Relaxed structures: Ba3Bi2

In Ba3Bi2, every Bi atom was replaced by P, As or Sb. Each began in the structure of Ba3Bi2, and the atoms and the lattice relaxed within its symmetry.

Ba3Bi2 (P-3m1), relaxed in r2SCAN (our DFT code):
{"group": "P-3m1", "cell": {"a": 6.001, "c": 7.536}, "sites": [["Ba", "1a", 0, 0, 0], ["Ba", "2d", "1/3", "2/3", 0.3052], ["Bi", "2d", "1/3", "2/3", 0.7873]]}

Ba3Bi2 (P-3m1), relaxed in rev-vdW-DF2 (CP2K):
{"group": "P-3m1", "cell": {"a": 6.05, "c": 7.578}, "sites": [["Ba", "1a", 0, 0, 0], ["Ba", "2d", "1/3", "2/3", 0.3083], ["Bi", "2d", "1/3", "2/3", 0.7901]]}

Ba3P2 (P-3m1), unstable to distortion according to a learned potential, relaxed in r2SCAN (our DFT code):
{"group": "P-3m1", "cell": {"a": 5.458, "c": 6.957}, "sites": [["Ba", "1a", 0, 0, 0], ["Ba", "2d", "1/3", "2/3", 0.3047], ["P", "2d", "1/3", "2/3", 0.783]]}

Ba3P2 (P-3m1), unstable to distortion according to a learned potential, relaxed in PBEsol (our DFT code):
{"group": "P-3m1", "cell": {"a": 5.399, "c": 6.735}, "sites": [["Ba", "1a", 0, 0, 0], ["Ba", "2d", "1/3", "2/3", 0.2998], ["P", "2d", "1/3", "2/3", 0.787]]}

Ba3P2 (P-3m1), unstable to distortion according to a learned potential, relaxed in LDA (GPAW):
{"group": "P-3m1", "cell": {"a": 5.381, "c": 6.673}, "sites": [["Ba", "1a", 0, 0, 0], ["Ba", "2d", "1/3", "2/3", 0.2989], ["P", "2d", "1/3", "2/3", 0.7867]]}

Ba3P2 (P-3m1), unstable to distortion according to a learned potential, relaxed in rev-vdW-DF2 (CP2K):
{"group": "P-3m1", "cell": {"a": 5.475, "c": 7.035}, "sites": [["Ba", "1a", 0, 0, 0], ["Ba", "2d", "1/3", "2/3", 0.3082], ["P", "2d", "1/3", "2/3", 0.7818]]}

Ba3As2 (P-3m1), relaxed in r2SCAN (our DFT code):
{"group": "P-3m1", "cell": {"a": 5.581, "c": 7.085}, "sites": [["As", "2d", "1/3", "2/3", 0.7837], ["Ba", "1a", 0, 0, 0], ["Ba", "2d", "1/3", "2/3", 0.3046]]}

Ba3As2 (P-3m1), relaxed in PBEsol (our DFT code):
{"group": "P-3m1", "cell": {"a": 5.525, "c": 6.87}, "sites": [["As", "2d", "1/3", "2/3", 0.7874], ["Ba", "1a", 0, 0, 0], ["Ba", "2d", "1/3", "2/3", 0.3001]]}

Ba3As2 (P-3m1), relaxed in LDA (GPAW):
{"group": "P-3m1", "cell": {"a": 5.496, "c": 6.803}, "sites": [["As", "2d", "1/3", "2/3", 0.7869], ["Ba", "1a", 0, 0, 0], ["Ba", "2d", "1/3", "2/3", 0.2992]]}

Ba3As2 (P-3m1), relaxed in rev-vdW-DF2 (CP2K):
{"group": "P-3m1", "cell": {"a": 5.616, "c": 7.142}, "sites": [["As", "2d", "1/3", "2/3", 0.7848], ["Ba", "1a", 0, 0, 0], ["Ba", "2d", "1/3", "2/3", 0.3078]]}

Ba3Sb2 (P-3m1), relaxed in PBEsol (our DFT code):
{"group": "P-3m1", "cell": {"a": 5.84, "c": 7.205}, "sites": [["Ba", "1a", 0, 0, 0], ["Ba", "2d", "1/3", "2/3", 0.3012], ["Sb", "2d", "1/3", "2/3", 0.7903]]}

Ba3Sb2 (P-3m1), relaxed in LDA (GPAW):
{"group": "P-3m1", "cell": {"a": 5.793, "c": 7.125}, "sites": [["Ba", "1a", 0, 0, 0], ["Ba", "2d", "1/3", "2/3", 0.3004], ["Sb", "2d", "1/3", "2/3", 0.7896]]}

Ba3Sb2 (P-3m1), relaxed in rev-vdW-DF2 (CP2K):
{"group": "P-3m1", "cell": {"a": 5.939, "c": 7.443}, "sites": [["Ba", "1a", 0, 0, 0], ["Ba", "2d", "1/3", "2/3", 0.3065], ["Sb", "2d", "1/3", "2/3", 0.7876]]}

Ba3Sb2 (P-3m1), held on the lattice of Ba3Bi2, relaxed in r2SCAN (our DFT code):
{"group": "P-3m1", "cell": {"a": 6.0, "c": 7.539}, "sites": [["Ba", "1a", 0, 0, 0], ["Ba", "2d", "1/3", "2/3", 0.3039], ["Sb", "2d", "1/3", "2/3", 0.7856]]}

Ba3Sb2 (P-3m1), held on the lattice of Ba3Bi2, relaxed in PBEsol (our DFT code):
{"group": "P-3m1", "cell": {"a": 5.934, "c": 7.328}, "sites": [["Ba", "1a", 0, 0, 0], ["Ba", "2d", "1/3", "2/3", 0.3005], ["Sb", "2d", "1/3", "2/3", 0.7893]]}

Ba3Sb2 (P-3m1), held on the lattice of Ba3Bi2, relaxed in LDA (GPAW):
{"group": "P-3m1", "cell": {"a": 5.884, "c": 7.244}, "sites": [["Ba", "1a", 0, 0, 0], ["Ba", "2d", "1/3", "2/3", 0.2996], ["Sb", "2d", "1/3", "2/3", 0.7887]]}

Ba3Sb2 (P-3m1), held on the lattice of Ba3Bi2, relaxed in rev-vdW-DF2 (CP2K):
{"group": "P-3m1", "cell": {"a": 6.05, "c": 7.578}, "sites": [["Ba", "1a", 0, 0, 0], ["Ba", "2d", "1/3", "2/3", 0.3057], ["Sb", "2d", "1/3", "2/3", 0.786]]}
